CeFe3B2 (P6/mmm)

CeFe3B2 was modelled from CeCo3B2 (P6/mmm) by replacing Co by Fe.

PBEsol: plane-wave DFT (VASP), gave the structure
PET-OMat-S: machine-learned potential, relaxed for itself
WC: all-electron DFT with the Wu-Cohen GGA (FLEUR), at the PBEsol geometry

Computing times, on virtual CPUs of a shared Intel Xeon server
Method | k-points | One run
PBEsol (VASP) | 8×8×12 | not given
WC (FLEUR) | 8×8×12 | 30 min on 2 CPUs
r2SCAN (GPAW) | 8×8×12 | not given
PET-OMat-S | n/a | under 1 s on 1 CPU
One run is the wall time to compute the 6-atom cell from scratch, at fixed geometry with those k-points, plus any analysis of its bands, orbitals and charges, which differs between methods.

The density of states is a broadened average over interpolated bands, and can be 20% or more from the value at the Fermi level itself. The spins were started parallel, and another order may lie lower.

Hexagonal, P6/mmm (No. 191), with a = 5.107 Å, c = 2.846 Å
B 2c (1/3, 2/3, 0)
Fe 3g (0, 1/2, 1/2)
Ce 1a (0, 0, 0)

At 0 K, PET-OMat-S finds no imaginary vibration in a supercell of 48 atoms.

Property | Method and value
Formation energy (eV/atom) | PBEsol gives −0.428, PET-OMat-S gives −0.383
Spin moment per atom (μB) | PBEsol gives 0.08, WC gives 0.00
Volume per atom (Å³) | PBEsol gives 10.71, PET-OMat-S gives 11.04
Bulk modulus (GPa) | PET-OMat-S gives 198
Density of states at E_F (states/eV per atom) | PBEsol gives 1.04, WC gives 1.12

It has no band gap in PBEsol, and the states at the Fermi level are mainly Fe d. RPA@r2SCAN in the program VASP has no result, as its energy scatters too much between k-meshes.